Relaxed structures: EuPbTe2

A uniaxial stress strained EuPbTe2 along [0001]. Positive strain is tensile. Indices refer to the conventional cell of the ordered crystal (R-3m). On the cubic axes of the simpler crystal in which Eu and Pb aren't told apart, [0001] is of the type <111>. The atoms and the rest of the lattice relaxed, so that the only stress is the imposed one.

EuPbTe2 (R-3m), -0.8% uniaxial strain along [0001], spin-polarized, relaxed in PBE (VASP):
{"group": "R-3m", "cell": {"a": 4.659, "c": 22.672}, "sites": [["Eu", "3a", 0, 0, 0], ["Pb", "3b", 0, 0, 0.5], ["Te", "6c", 0, 0, 0.2509]]}

EuPbTe2 (R-3m), +0.8% uniaxial strain along [0001], spin-polarized, relaxed in PBE (VASP):
{"group": "R-3m", "cell": {"a": 4.634, "c": 23.037}, "sites": [["Eu", "3a", 0, 0, 0], ["Pb", "3b", 0, 0, 0.5], ["Te", "6c", 0, 0, 0.2508]]}

EuPbTe2 (R-3m), +1.6% uniaxial strain along [0001], spin-polarized, relaxed in PBE (VASP):
{"group": "R-3m", "cell": {"a": 4.621, "c": 23.22}, "sites": [["Eu", "3a", 0, 0, 0], ["Pb", "3b", 0, 0, 0.5], ["Te", "6c", 0, 0, 0.2508]]}

EuPbTe2 (R-3m), +1.6% uniaxial strain along [0001], other dimensions held, spin-polarized, relaxed in PBE (VASP):
{"group": "R-3m", "cell": {"a": 4.647, "c": 23.22}, "sites": [["Eu", "3a", 0, 0, 0], ["Pb", "3b", 0, 0, 0.5], ["Te", "6c", 0, 0, 0.2508]]}
